Relaxed structures: Mo2CrN3

In Mo2CrN3, every Cr atom was replaced by V, Ru or W. Each began in the structure of Mo2CrN3, and the atoms and the lattice relaxed within its symmetry.

Mo2VN3 (Cmc21), relaxed in r2SCAN:
{"group": "Cmc2_1", "cell": {"a": 2.819, "b": 14.699, "c": 5.525}, "sites": [["Mo", "4a", 0, 0.0045, 0.4994], ["Mo", "4a", 0, 0.335, 0], ["N", "4a", 0, 0.1134, 0.2288], ["N", "4a", 0, 0.222, 0.7549], ["N", "4a", 0, 0.442, 0.2659], ["V", "4a", 0, 0.329, 0.501]]}

Mo2RuN3 (Cmc21), relaxed in r2SCAN:
{"group": "Cmc2_1", "cell": {"a": 2.881, "b": 15.09, "c": 5.504}, "sites": [["Mo", "4a", 0, 0.0118, 0.5], ["Mo", "4a", 0, 0.3388, 0.0083], ["N", "4a", 0, 0.1107, 0.2311], ["N", "4a", 0, 0.2218, 0.738], ["N", "4a", 0, 0.4467, 0.2624], ["Ru", "4a", 0, 0.332, 0.5101]]}

Mo2WN3 (Cmc21), held on the lattice of Mo2CrN3, relaxed in PBEsol:
{"group": "Cmc2_1", "cell": {"a": 2.784, "b": 14.518, "c": 5.462}, "sites": [["Mo", "4a", 0, 0.0005, 0.5002], ["Mo", "4a", 0, 0.3339, 0.9999], ["N", "4a", 0, 0.1114, 0.2479], ["N", "4a", 0, 0.2225, 0.7501], ["N", "4a", 0, 0.4438, 0.2521], ["W", "4a", 0, 0.3334, 0.4998]]}

Mo2WN3 (Cmc21), held on the lattice of Mo2CrN3, relaxed in r2SCAN:
{"group": "Cmc2_1", "cell": {"a": 2.801, "b": 14.709, "c": 5.465}, "sites": [["Mo", "4a", 0, 0.0008, 0.5003], ["Mo", "4a", 0, 0.334, 0.9998], ["N", "4a", 0, 0.1112, 0.2463], ["N", "4a", 0, 0.2228, 0.7502], ["N", "4a", 0, 0.4432, 0.2537], ["W", "4a", 0, 0.3332, 0.4997]]}
